SrCa3N4H2 (P1)

SrCa3N4H2 was modelled from Ba2N2H (C2/c) by replacing Ba by Sr, then replacing 75% of the Sr by Ca in an ordered pattern.

The geometry is from r2SCAN (500 eV cutoff). Values from the hybrid HSE06, PBEsol and the machine-learned potential PET-OMat-S follow a separate relaxation.

Computing times, on virtual CPUs of a shared AMD EPYC server
Method | k-points | One run
r2SCAN | 9×9×6 | 4.7 min on 1 CPU
PBEsol | 9×9×6 | 2.8 min on 1 CPU
r2SCAN+SOC | 9×9×6 | 6 min on 12 CPUs
HSE06 | 9×9×6 | 2.2 min on 8 CPUs
PET-OMat-S | n/a | under 1 s on 1 CPU
One run is the wall time to compute the 10-atom cell from scratch, at fixed geometry with those k-points, plus any analysis of its bands, orbitals and charges, which differs between methods.

HSE06 tends to make a metal's bands too wide and its moments too large, so a GGA is often nearer to measurement. The density of states is a broadened average over interpolated bands, and can be 20% or more from the value at the Fermi level itself.

Formation energy (eV/atom): r2SCAN gives −0.696, HSE06 gives −0.505, PBEsol gives −0.687, PET-OMat-S gives −0.619
Volume per atom (Å³): r2SCAN gives 15.52, HSE06 gives 15.53, PBEsol gives 15.12, PET-OMat-S gives 15.76
Bulk modulus (GPa): PBEsol gives 51, PET-OMat-S gives 50
Density of states within 0.4 eV of E_F (states/eV per atom): r2SCAN gives 0.34, HSE06 gives 0.18, PBEsol gives 0.36
Shear modulus (GPa): PBEsol gives 28, PET-OMat-S gives 28
Debye temperature from elasticity (K): PBEsol gives 413, PET-OMat-S gives 417

It has no band gap in r2SCAN, and the states at the Fermi level are mainly N p. It has none in HSE06 either.

At 0 K, r2SCAN finds no imaginary vibration at the zone centre. Its r2SCAN energy of mixing from Sr2N2H and Ca2N2H in the C2/c structure is +6 meV/atom.

The crystal is triclinic (P1). Its primitive cell in POSCAR format:
SrCa3N4H2
1.0
-6.7158 0.3144 -0.1906
-5.4547 -3.6115 -0.1911
1.6079 0.4362 6.0272
H N Ca Sr
2 4 3 1
Direct
0.0501 0.9378 0.2376
0.884 0.1124 0.753
0.8694 0.5808 0.5147
0.1621 0.41 0.4835
0.409 0.1543 0.9887
0.6015 0.8413 0.0245
0.9822 0.3062 0.1198
0.029 0.69 0.8856
0.6749 0.0468 0.3807
0.3378 0.9205 0.6119